Relaxed structures: Ti2AgCu3Al2

Biaxial strain was applied to Ti2AgCu3Al2 in the (010) plane. Positive strain is tensile. Indices refer to the conventional cell of the ordered crystal (Pm). The atoms and the rest of the lattice relaxed, so that the only stress is the imposed one.

Ti2AgCu3Al2 (Pm), -4.5% biaxial strain in the (010) plane, spin-polarized, relaxed in PBE (GPAW):
{"group": "Pm", "cell": {"a": 4.961, "b": 4.379, "c": 5.252, "beta": 101.3}, "sites": [["Ag", "1b", 0.6591, 0.5, 0.9982], ["Al", "1a", 0.3357, 0, 0.0081], ["Al", "1b", 0.6116, 0.5, 0.494], ["Cu", "1a", 0.3733, 0, 0.5101], ["Cu", "1a", 0.8354, 0, 0.7891], ["Cu", "1b", 0.1795, 0.5, 0.2042], ["Ti", "1a", 0.8848, 0, 0.3043], ["Ti", "1b", 0.1206, 0.5, 0.692]]}

Ti2AgCu3Al2 (Pm), -4.5% biaxial strain in the (010) plane, other dimensions held, spin-polarized, relaxed in PBE (GPAW):
{"group": "Pm", "cell": {"a": 4.961, "b": 4.245, "c": 5.252, "beta": 101.3}, "sites": [["Ag", "1b", 0.6578, 0.5, 0.9967], ["Al", "1a", 0.3365, 0, 0.0102], ["Al", "1b", 0.6127, 0.5, 0.4932], ["Cu", "1a", 0.3722, 0, 0.5113], ["Cu", "1a", 0.8358, 0, 0.7879], ["Cu", "1b", 0.1791, 0.5, 0.2042], ["Ti", "1a", 0.8856, 0, 0.3049], ["Ti", "1b", 0.1205, 0.5, 0.6916]]}
